Relaxed structures: InTe

The amount of As in InTe was varied, by putting it in place of one Te atom in cells of 32 and 8 atoms. In each cell the atoms and the lattice relaxed.

As substituting for Te in InTe (P63/mmc), 6.25% As, spin-polarized, relaxed in PBE+D3(BJ) (VASP):
{"group": "P3m1", "cell": {"a": 8.627, "c": 17.407}, "sites": [["As", "1a", 0, 0, 0.5886], ["In", "1a", 0, 0, 0.1715], ["In", "1a", 0, 0, 0.3316], ["In", "1c", "2/3", "1/3", 0.6689], ["In", "1c", "2/3", "1/3", 0.829], ["In", "3d", 0.0005, 0.5003, 0.1719], ["In", "3d", 0.0007, 0.5003, 0.3323], ["In", "3d", 0.1525, 0.305, 0.6647], ["In", "3d", 0.1656, 0.3311, 0.8255], ["Te", "1a", 0, 0, 0.909], ["Te", "1c", "2/3", "1/3", 0.0917], ["Te", "1c", "2/3", "1/3", 0.4119], ["Te", "3d", 0.0025, 0.5012, 0.9071], ["Te", "3d", 0.0031, 0.5016, 0.594], ["Te", "3d", 0.166, 0.332, 0.4126], ["Te", "3d", 0.1667, 0.3334, 0.0912]]}

As substituting for Te in InTe (P63/mmc), 25% As, relaxed in PBE+D3(BJ) (VASP):
8
Lattice="4.2867 0 0 -2.1434 3.7124 0 0 0 16.8418" pbc="T T T"
Te 2.143 1.237 1.508
In 0 2.475 2.93
In 0 2.475 5.727
Te 2.143 1.237 7.152
As 0 2.475 10.04
In 2.143 1.237 10.955
In 2.143 1.237 13.808
Te 0 2.475 15.246
